Relaxed structures: AlB2

In AlB2, one B atom in 48 was replaced by P or Ga. All runs used one cell of 72 atoms, in which the atoms and the lattice relaxed.

AlB2 (P6/mmm), relaxed in r2SCAN+D4 (our DFT code):
{"group": "P6/mmm", "cell": {"a": 2.984, "c": 3.25}, "sites": [["Al", "1a", 0, 0, 0], ["B", "2d", "1/3", "2/3", 0.5]]}

AlB2 (P6/mmm), relaxed in HISS (our DFT code):
{"group": "P6/mmm", "cell": {"a": 2.978, "c": 3.25}, "sites": [["Al", "1a", 0, 0, 0], ["B", "2d", "1/3", "2/3", 0.5]]}

P substituting for B in AlB2 (P6/mmm), 1 in 48, relaxed in r2SCAN (our DFT code):
{"group": "R32", "cell": {"a": 10.404, "c": 19.964}, "sites": [["Al", "18f", 0.0001, 0.3362, 0.416], ["Al", "18f", 0.0004, 0.823, 0.5889], ["Al", "18f", 0.0008, 0.8352, 0.9168], ["Al", "18f", 0.0009, 0.8356, 0.7513], ["B", "3a", 0, 0, 0], ["B", "6c", 0, 0, 0.1659], ["B", "6c", 0, 0, 0.3329], ["B", "9d", 0, 0.1663, 0], ["B", "9d", 0, 0.4995, 0], ["B", "9d", 0, 0.6678, 0], ["B", "9e", 0, 0.1785, 0.5], ["B", "9e", 0, 0.5002, 0.5], ["B", "9e", 0, 0.6669, 0.5], ["B", "18f", 0, 0.1666, 0.6677], ["B", "18f", 0.0006, 0.4998, 0.6658], ["B", "18f", 0.0008, 0.1665, 0.8341], ["B", "18f", 0.0025, 0.5017, 0.8329], ["P", "3b", 0, 0, 0.5]]}

P substituting for B in AlB2 (P6/mmm), 1 in 48, relaxed in PBEsol (our DFT code):
{"group": "R32", "cell": {"a": 10.417, "c": 19.935}, "sites": [["Al", "18f", 0.0001, 0.3357, 0.416], ["Al", "18f", 0.0004, 0.8236, 0.5888], ["Al", "18f", 0.0008, 0.8351, 0.9168], ["Al", "18f", 0.0008, 0.8354, 0.7513], ["B", "3a", 0, 0, 0], ["B", "6c", 0, 0, 0.1659], ["B", "6c", 0, 0, 0.3329], ["B", "9d", 0, 0.1663, 0], ["B", "9d", 0, 0.4996, 0], ["B", "9d", 0, 0.6678, 0], ["B", "9e", 0, 0.1788, 0.5], ["B", "9e", 0, 0.5, 0.5], ["B", "9e", 0, 0.6669, 0.5], ["B", "18f", 0, 0.1666, 0.6678], ["B", "18f", 0.0006, 0.4998, 0.6658], ["B", "18f", 0.0008, 0.1665, 0.8341], ["B", "18f", 0.0026, 0.5019, 0.8329], ["P", "3b", 0, 0, 0.5]]}

P substituting for B in AlB2 (P6/mmm), 1 in 48, relaxed in OFR2 (VASP):
{"group": "R32", "cell": {"a": 10.446, "c": 20.066}, "sites": [["Al", "18f", 0.0002, 0.336, 0.416], ["Al", "18f", 0.0004, 0.8225, 0.5889], ["Al", "18f", 0.0008, 0.8351, 0.9168], ["Al", "18f", 0.001, 0.8358, 0.7514], ["B", "3a", 0, 0, 0], ["B", "6c", 0, 0, 0.1658], ["B", "6c", 0, 0, 0.3328], ["B", "9d", 0, 0.1663, 0], ["B", "9d", 0, 0.4995, 0], ["B", "9d", 0, 0.6679, 0], ["B", "9e", 0, 0.179, 0.5], ["B", "9e", 0, 0.5001, 0.5], ["B", "9e", 0, 0.6668, 0.5], ["B", "18f", 0, 0.1665, 0.6677], ["B", "18f", 0.0006, 0.4998, 0.6657], ["B", "18f", 0.0008, 0.1665, 0.8342], ["B", "18f", 0.0027, 0.5018, 0.8329], ["P", "3b", 0, 0, 0.5]]}

P substituting for B in AlB2 (P6/mmm), 1 in 48, relaxed in r2SCAN+D4 (our DFT code):
{"group": "R32", "cell": {"a": 10.372, "c": 19.857}, "sites": [["Al", "18f", 0.0001, 0.3362, 0.916], ["Al", "18f", 0.0004, 0.8231, 0.0887], ["Al", "18f", 0.0008, 0.8352, 0.4168], ["Al", "18f", 0.0009, 0.8356, 0.2512], ["B", "3b", 0, 0, 0.5], ["B", "6c", 0, 0, 0.1669], ["B", "6c", 0, 0, 0.334], ["B", "9d", 0, 0.1784, 0], ["B", "9d", 0, 0.5002, 0], ["B", "9d", 0, 0.6669, 0], ["B", "9e", 0, 0.1663, 0.5], ["B", "9e", 0, 0.4995, 0.5], ["B", "9e", 0, 0.6678, 0.5], ["B", "18f", 0, 0.1666, 0.1676], ["B", "18f", 0.0006, 0.4998, 0.1659], ["B", "18f", 0.0008, 0.1665, 0.334], ["B", "18f", 0.0025, 0.5017, 0.333], ["P", "3a", 0, 0, 0]]}

P substituting for B in AlB2 (P6/mmm), 1 in 48, relaxed in HSE06 (our DFT code):
{"group": "R32", "cell": {"a": 10.403, "c": 19.964}, "sites": [["Al", "18f", 0.0001, 0.3358, 0.9161], ["Al", "18f", 0.0005, 0.8236, 0.089], ["Al", "18f", 0.0008, 0.8352, 0.4168], ["Al", "18f", 0.0009, 0.8355, 0.2514], ["B", "3b", 0, 0, 0.5], ["B", "6c", 0, 0, 0.1673], ["B", "6c", 0, 0, 0.3341], ["B", "9d", 0, 0.1786, 0], ["B", "9d", 0, 0.5001, 0], ["B", "9d", 0, 0.667, 0], ["B", "9e", 0, 0.1663, 0.5], ["B", "9e", 0, 0.4996, 0.5], ["B", "9e", 0, 0.6678, 0.5], ["B", "18f", 0, 0.1666, 0.1679], ["B", "18f", 0.0006, 0.4998, 0.1657], ["B", "18f", 0.0008, 0.1665, 0.3341], ["B", "18f", 0.0026, 0.5018, 0.3329], ["P", "3a", 0, 0, 0]]}

P substituting for B in AlB2 (P6/mmm), 1 in 48, relaxed in HISS (our DFT code):
{"group": "R32", "cell": {"a": 10.354, "c": 19.864}, "sites": [["Al", "18f", 0, 0.3359, 0.4161], ["Al", "18f", 0.0005, 0.8234, 0.5889], ["Al", "18f", 0.0008, 0.8353, 0.9168], ["Al", "18f", 0.0009, 0.8356, 0.7513], ["B", "3a", 0, 0, 0], ["B", "6c", 0, 0, 0.166], ["B", "6c", 0, 0, 0.3329], ["B", "9d", 0, 0.1663, 0], ["B", "9d", 0, 0.4996, 0], ["B", "9d", 0, 0.6678, 0], ["B", "9e", 0, 0.1783, 0.5], ["B", "9e", 0, 0.5001, 0.5], ["B", "9e", 0, 0.667, 0.5], ["B", "18f", 0, 0.1666, 0.6678], ["B", "18f", 0.0006, 0.4998, 0.6658], ["B", "18f", 0.0007, 0.1664, 0.8341], ["B", "18f", 0.0024, 0.5017, 0.8329], ["P", "3b", 0, 0, 0.5]]}

Ga substituting for B in AlB2 (P6/mmm), 1 in 48, relaxed in r2SCAN (our DFT code):
{"group": "R32", "cell": {"a": 10.462, "c": 19.748}, "sites": [["Al", "18f", 0.0001, 0.8237, 0.0868], ["Al", "18f", 0.0003, 0.3373, 0.9167], ["Al", "18f", 0.0003, 0.8352, 0.4166], ["Al", "18f", 0.0004, 0.8358, 0.2514], ["B", "3b", 0, 0, 0.5], ["B", "6c", 0, 0, 0.1683], ["B", "6c", 0, 0, 0.3342], ["B", "9d", 0, 0.1877, 0], ["B", "9d", 0, 0.5007, 0], ["B", "9d", 0, 0.6669, 0], ["B", "9e", 0, 0.1667, 0.5], ["B", "9e", 0, 0.4996, 0.5], ["B", "9e", 0, 0.6674, 0.5], ["B", "18f", 0, 0.4997, 0.1663], ["B", "18f", 0.0001, 0.1664, 0.8322], ["B", "18f", 0.003, 0.1651, 0.3341], ["B", "18f", 0.0074, 0.5029, 0.333], ["Ga", "3a", 0, 0, 0]]}

Ga substituting for B in AlB2 (P6/mmm), 1 in 48, relaxed in PBEsol (our DFT code):
{"group": "R32", "cell": {"a": 10.476, "c": 19.717}, "sites": [["Al", "18f", 0.0002, 0.8241, 0.0867], ["Al", "18f", 0.0002, 0.3367, 0.9166], ["Al", "18f", 0.0003, 0.835, 0.4165], ["Al", "18f", 0.0004, 0.8355, 0.2513], ["B", "3b", 0, 0, 0.5], ["B", "6c", 0, 0, 0.1681], ["B", "6c", 0, 0, 0.334], ["B", "9d", 0, 0.1878, 0], ["B", "9d", 0, 0.5005, 0], ["B", "9d", 0, 0.6669, 0], ["B", "9e", 0, 0.1666, 0.5], ["B", "9e", 0, 0.4997, 0.5], ["B", "9e", 0, 0.6674, 0.5], ["B", "18f", 0.0001, 0.1664, 0.8323], ["B", "18f", 0.0001, 0.4997, 0.1662], ["B", "18f", 0.003, 0.1652, 0.334], ["B", "18f", 0.0074, 0.5032, 0.333], ["Ga", "3a", 0, 0, 0]]}

Ga substituting for B in AlB2 (P6/mmm), 1 in 48, relaxed in OFR2 (VASP):
{"group": "R32", "cell": {"a": 10.504, "c": 19.834}, "sites": [["Al", "18f", 0.0001, 0.8237, 0.5868], ["Al", "18f", 0.0002, 0.8349, 0.9166], ["Al", "18f", 0.0003, 0.8357, 0.7514], ["Al", "18f", 0.0004, 0.3373, 0.4166], ["B", "3a", 0, 0, 0], ["B", "6c", 0, 0, 0.1658], ["B", "6c", 0, 0, 0.3315], ["B", "9d", 0, 0.1666, 0], ["B", "9d", 0, 0.4996, 0], ["B", "9d", 0, 0.6675, 0], ["B", "9e", 0, 0.1878, 0.5], ["B", "9e", 0, 0.5007, 0.5], ["B", "9e", 0, 0.667, 0.5], ["B", "18f", 0.0001, 0.4997, 0.6663], ["B", "18f", 0.0001, 0.1664, 0.3322], ["B", "18f", 0.0031, 0.1651, 0.8341], ["B", "18f", 0.0075, 0.503, 0.833], ["Ga", "3b", 0, 0, 0.5]]}

Ga substituting for B in AlB2 (P6/mmm), 1 in 48, relaxed in r2SCAN+D4 (our DFT code):
{"group": "R32", "cell": {"a": 10.43, "c": 19.642}, "sites": [["Al", "18f", 0.0001, 0.8236, 0.5867], ["Al", "18f", 0.0003, 0.3373, 0.4167], ["Al", "18f", 0.0003, 0.8352, 0.9166], ["Al", "18f", 0.0004, 0.8358, 0.7514], ["B", "3a", 0, 0, 0], ["B", "6c", 0, 0, 0.1658], ["B", "6c", 0, 0, 0.3319], ["B", "9d", 0, 0.1667, 0], ["B", "9d", 0, 0.4997, 0], ["B", "9d", 0, 0.6674, 0], ["B", "9e", 0, 0.1875, 0.5], ["B", "9e", 0, 0.5006, 0.5], ["B", "9e", 0, 0.6669, 0.5], ["B", "18f", 0, 0.4997, 0.6663], ["B", "18f", 0.0001, 0.1664, 0.3323], ["B", "18f", 0.003, 0.1651, 0.8341], ["B", "18f", 0.0074, 0.5029, 0.833], ["Ga", "3b", 0, 0, 0.5]]}

Ga substituting for B in AlB2 (P6/mmm), 1 in 48, relaxed in HSE06 (our DFT code):
{"group": "R32", "cell": {"a": 10.462, "c": 19.74}, "sites": [["Al", "18f", 0.0002, 0.337, 0.4166], ["Al", "18f", 0.0002, 0.8239, 0.5869], ["Al", "18f", 0.0003, 0.8352, 0.9166], ["Al", "18f", 0.0004, 0.8357, 0.7514], ["B", "3a", 0, 0, 0], ["B", "6c", 0, 0, 0.1659], ["B", "6c", 0, 0, 0.3317], ["B", "9d", 0, 0.1667, 0], ["B", "9d", 0, 0.4997, 0], ["B", "9d", 0, 0.6674, 0], ["B", "9e", 0, 0.1881, 0.5], ["B", "9e", 0, 0.5005, 0.5], ["B", "9e", 0, 0.667, 0.5], ["B", "18f", 0.0001, 0.4997, 0.6662], ["B", "18f", 0.0001, 0.1664, 0.3321], ["B", "18f", 0.0031, 0.1651, 0.8341], ["B", "18f", 0.0076, 0.5031, 0.833], ["Ga", "3b", 0, 0, 0.5]]}

Ga substituting for B in AlB2 (P6/mmm), 1 in 48, relaxed in HISS (our DFT code):
{"group": "R32", "cell": {"a": 10.41, "c": 19.649}, "sites": [["Al", "18f", 0.0002, 0.3371, 0.9167], ["Al", "18f", 0.0002, 0.8239, 0.0868], ["Al", "18f", 0.0003, 0.8353, 0.4166], ["Al", "18f", 0.0005, 0.8357, 0.2515], ["B", "3b", 0, 0, 0.5], ["B", "6c", 0, 0, 0.1682], ["B", "6c", 0, 0, 0.3342], ["B", "9d", 0, 0.1877, 0], ["B", "9d", 0, 0.5006, 0], ["B", "9d", 0, 0.667, 0], ["B", "9e", 0, 0.1667, 0.5], ["B", "9e", 0, 0.4997, 0.5], ["B", "9e", 0, 0.6674, 0.5], ["B", "18f", 0, 0.4997, 0.8338], ["B", "18f", 0.0002, 0.1665, 0.8321], ["B", "18f", 0.0031, 0.1651, 0.3342], ["B", "18f", 0.0076, 0.503, 0.333], ["Ga", "3a", 0, 0, 0]]}
